Relaxed structures: Ge2SSe3

The amount of Te in Ge2SSe3 was varied, by putting it in place of one Se atom (site 3 of 3) in cells of 36, 24 and 12 atoms. In each cell the atoms and the lattice relaxed.

Ge2SSe3 (Cm), relaxed in HSE06+D3(BJ):
{"group": "Cm", "cell": {"a": 10.823, "b": 6.011, "c": 5.872, "beta": 122.76}, "sites": [["Ge", "4b", 0.4998, 0.2523, 0.0013], ["S", "2a", 0.3767, 0.5, 0.0875], ["Se", "2a", 0.1297, 0.5, 0.3625], ["Se", "2a", 0.1323, 0, 0.9011], ["Se", "2a", 0.3655, 0, 0.6415]]}

Te substituting for Se (site 3 of 3) in Ge2SSe3 (Cm), 5.56% Te, relaxed in r2SCAN+D3(BJ):
36
Lattice="5.5489 -9.1191 -0.3898 5.5489 9.1191 -0.3898 4.8324 0 9.9273" pbc="T T T"
Ge 5.52 -7.614 -0.385
Ge 5.528 -4.545 -0.385
Ge 5.527 -1.534 -0.368
Ge 5.527 1.534 -0.368
Ge 5.528 4.545 -0.385
Ge 5.52 7.614 -0.385
Se 9.374 -3.044 -0.174
Se 9.374 3.044 -0.174
Se 3.823 0 0.225
S 11.436 0 0.843
S 5.899 -3.047 1.239
S 5.899 3.047 1.239
Se 7.674 -6.047 2.777
Se 7.548 0 2.785
Se 7.674 6.047 2.777
Se 9.72 -2.957 4.033
Se 9.72 2.957 4.033
Se 4.143 0 4.431
Ge 8.001 -7.546 4.58
Ge 8.041 -4.548 4.559
Ge 7.93 -1.498 4.569
Ge 7.93 1.498 4.569
Ge 8.041 4.548 4.559
Ge 8.001 7.546 4.58
Te 11.647 0 4.906
Se 6.285 -3.08 5.161
Se 6.285 3.08 5.161
S 8.446 -6.032 6.179
S 8.218 0 6.21
S 8.446 6.032 6.179
Se 9.98 -3.029 7.768
Se 9.98 3.029 7.768
Se 4.419 0 8.152
Se 12.089 0 9.053
Se 6.528 -3.036 9.39
Se 6.528 3.036 9.39

Te substituting for Se (site 3 of 3) in Ge2SSe3 (Cm), 5.56% Te, relaxed in rVV10:
36
Lattice="5.5417 -9.2751 -0.3129 5.5417 9.2751 -0.3129 4.9579 0 9.8443" pbc="T T T"
Ge 5.495 -7.743 -0.305
Ge 5.511 -4.623 -0.303
Ge 5.505 -1.56 -0.278
Ge 5.505 1.56 -0.278
Ge 5.511 4.623 -0.303
Ge 5.495 7.743 -0.305
Se 9.298 -3.101 0.005
Se 9.298 3.101 0.005
Se 3.754 0 0.334
S 11.412 0 1.036
S 5.898 -3.102 1.359
S 5.898 3.102 1.359
Se 7.738 -6.141 2.754
Se 7.6 0 2.776
Se 7.738 6.141 2.754
Se 9.84 -2.987 4.06
Se 9.84 2.987 4.06
Se 4.268 0 4.357
Ge 8.068 -7.678 4.6
Ge 8.119 -4.624 4.591
Ge 7.98 -1.525 4.611
Ge 7.98 1.525 4.611
Ge 8.119 4.624 4.591
Ge 8.068 7.678 4.6
Te 11.649 0 5.02
Se 6.303 -3.148 5.217
Se 6.303 3.148 5.217
S 8.529 -6.142 6.242
S 8.529 6.142 6.242
S 8.269 0 6.292
Se 10.085 -3.078 7.72
Se 10.085 3.078 7.72
Se 4.527 0 8.021
Se 12.243 0 9.046
Se 6.689 -3.084 9.294
Se 6.689 3.084 9.294

Te substituting for Se (site 3 of 3) in Ge2SSe3 (Cm), 5.56% Te, relaxed in HSE06+D3(BJ):
36
Lattice="5.4401 -9.0427 -0.2929 5.4401 9.0427 -0.2929 4.8906 0 9.6366" pbc="T T T"
Ge 5.421 -4.508 -0.287
Ge 5.421 -1.52 -0.253
Ge 5.421 1.52 -0.253
Ge 5.421 4.508 -0.287
Se 9.151 -3.024 0.009
Se 9.151 3.024 0.009
Se 3.718 0 0.335
S 11.203 0 1.029
S 5.794 -3.03 1.344
S 5.794 3.03 1.344
Se 7.595 -5.986 2.725
Se 7.595 5.986 2.725
Se 7.494 0 2.754
Se 9.643 -2.931 3.994
Se 9.643 2.931 3.994
Se 4.167 0 4.261
Ge 7.919 -7.485 4.515
Ge 7.964 -4.509 4.513
Ge 7.857 -1.486 4.538
Ge 7.857 1.486 4.538
Ge 7.964 4.509 4.513
Ge 7.919 7.485 4.515
Te 11.457 0 4.917
Se 6.209 -3.056 5.111
Se 6.209 3.056 5.111
S 8.354 -5.992 6.126
S 8.354 5.992 6.126
S 8.131 0 6.182
Se 9.942 -2.994 7.586
Se 9.942 2.994 7.586
Se 4.47 0 7.855
Se 12.038 0 8.871
Se 6.576 -3.005 9.087
Se 6.576 3.005 9.087
Ge 10.291 -7.549 9.341
Ge 10.291 7.549 9.341

Te substituting for Se (site 3 of 3) in Ge2SSe3 (Cm), 8.33% Te, relaxed in r2SCAN+D3(BJ):
24
Lattice="3.1432 -6.0885 -5.3569 3.1432 6.0885 -5.3569 4.8462 0 9.9313" pbc="T T T"
S 6.713 0 -9.113
Se 4.849 -2.992 -5.895
Se 4.849 2.992 -5.895
Ge 3.17 -4.582 -5.366
Ge 3.17 4.582 -5.366
Te 6.793 0 -5.034
S 3.376 0 -3.722
Se 5.229 -3.005 -2.176
Se 5.229 3.005 -2.176
Se 7.363 0 -0.892
Ge 5.557 -4.518 -0.385
Ge 5.626 -1.522 -0.384
Ge 5.626 1.522 -0.384
Ge 5.557 4.518 -0.385
Se 3.918 0 0.21
S 6.001 -3.021 1.229
S 6.001 3.021 1.229
Se 7.541 0 2.799
Se 4.103 0 4.422
Ge 7.922 -1.509 4.577
Ge 7.922 1.509 4.577
Se 6.276 -3.095 5.174
Se 6.276 3.095 5.174
Se 4.506 0 8.137

Te substituting for Se (site 3 of 3) in Ge2SSe3 (Cm), 8.33% Te, relaxed in rVV10:
24
Lattice="3.0575 -6.1904 -5.2287 3.0575 6.1904 -5.2287 5.0057 0 9.8649" pbc="T T T"
S 6.574 0 -8.818
Se 4.82 -3.015 -5.77
Se 4.82 3.015 -5.77
Ge 3.106 -4.658 -5.235
Ge 3.106 4.658 -5.235
Te 6.631 0 -4.813
S 3.273 0 -3.552
Se 5.22 -3.054 -2.134
Se 5.22 3.054 -2.134
Se 7.412 0 -0.791
Ge 5.545 -4.597 -0.293
Ge 5.618 -1.548 -0.288
Ge 5.618 1.548 -0.288
Ge 5.545 4.597 -0.293
Se 3.861 0 0.314
S 5.996 -3.074 1.36
S 5.996 3.074 1.36
Se 7.599 0 2.812
Se 4.232 0 4.384
Ge 7.975 -1.536 4.643
Ge 7.975 1.536 4.643
Se 6.301 -3.17 5.255
Se 6.301 3.17 5.255
Se 4.685 0 8.023

Te substituting for Se (site 3 of 3) in Ge2SSe3 (Cm), 8.33% Te, relaxed in HSE06+D3(BJ):
24
Lattice="2.9787 -6.0353 -5.0987 2.9787 6.0353 -5.0987 4.9645 0 9.6709" pbc="T T T"
S 6.37 0 -8.591
Se 4.689 -2.966 -5.626
Se 4.689 2.966 -5.626
Ge 3.006 -4.542 -5.105
Ge 3.006 4.542 -5.105
Te 6.515 0 -4.695
S 3.2 0 -3.457
Se 5.136 -2.974 -2.046
Se 5.136 2.974 -2.046
Se 7.256 0 -0.749
Ge 5.452 -4.48 -0.261
Ge 5.452 4.48 -0.261
Ge 5.518 -1.509 -0.249
Ge 5.518 1.509 -0.249
Se 3.806 0 0.327
S 5.877 -3 1.362
S 5.877 3 1.362
Se 7.525 0 2.799
Se 4.166 0 4.299
Ge 7.88 -1.496 4.579
Ge 7.88 1.496 4.579
Se 6.228 -3.067 5.156
Se 6.228 3.067 5.156
Se 4.631 0 7.882

Te substituting for Se (site 3 of 3) in Ge2SSe3 (Cm), 16.7% Te, relaxed in r2SCAN+D3(BJ):
12
Lattice="0 6.1142 0 -2.4186 -3.0571 -4.9794 -8.7805 3.0571 5.8109" pbc="T T T"
S -1.896 3.057 -3.405
Se -5.958 3.057 -1.352
Se -3.879 0 -0.053
Se -9.471 3.057 0.24
Ge -5.622 1.542 0.436
Ge -5.622 4.572 0.436
Te -1.859 3.057 0.723
Ge -11.16 1.494 0.808
Ge -11.16 4.62 0.808
Se -7.327 6.114 0.989
S -5.326 3.057 2.065
Se -9.119 3.057 3.996

Te substituting for Se (site 3 of 3) in Ge2SSe3 (Cm), 16.7% Te, relaxed in rVV10:
12
Lattice="0 6.2116 0 -2.5036 -3.1058 -4.9415 -8.6764 3.1058 5.5663" pbc="T T T"
S -1.987 3.106 -3.332
Se -5.937 3.106 -1.508
Se -3.809 0 -0.146
Se -9.398 3.106 0.028
Ge -5.614 1.567 0.336
Ge -5.614 4.644 0.336
Te -1.921 3.106 0.736
Se -7.367 6.212 0.902
S -5.314 3.106 2.006
Se -9.016 3.106 3.695
Ge -8.642 4.627 5.538
Ge -8.642 7.797 5.538

Te substituting for Se (site 3 of 3) in Ge2SSe3 (Cm), 16.7% Te, relaxed in HSE06+D3(BJ):
12
Lattice="0 6.0582 0 -2.4759 -3.0291 -4.8428 -8.491 3.0291 5.4098" pbc="T T T"
S -1.988 3.029 -3.266
Se -5.802 3.029 -1.479
Se -3.749 0 -0.162
Se -9.243 3.029 -0.019
Ge -5.494 1.529 0.312
Ge -5.494 4.529 0.312
Te -1.872 3.029 0.692
Se -7.205 6.058 0.84
S -5.222 3.029 1.946
Se -8.833 3.029 3.591
Ge -8.462 4.511 5.381
Ge -8.462 7.605 5.381
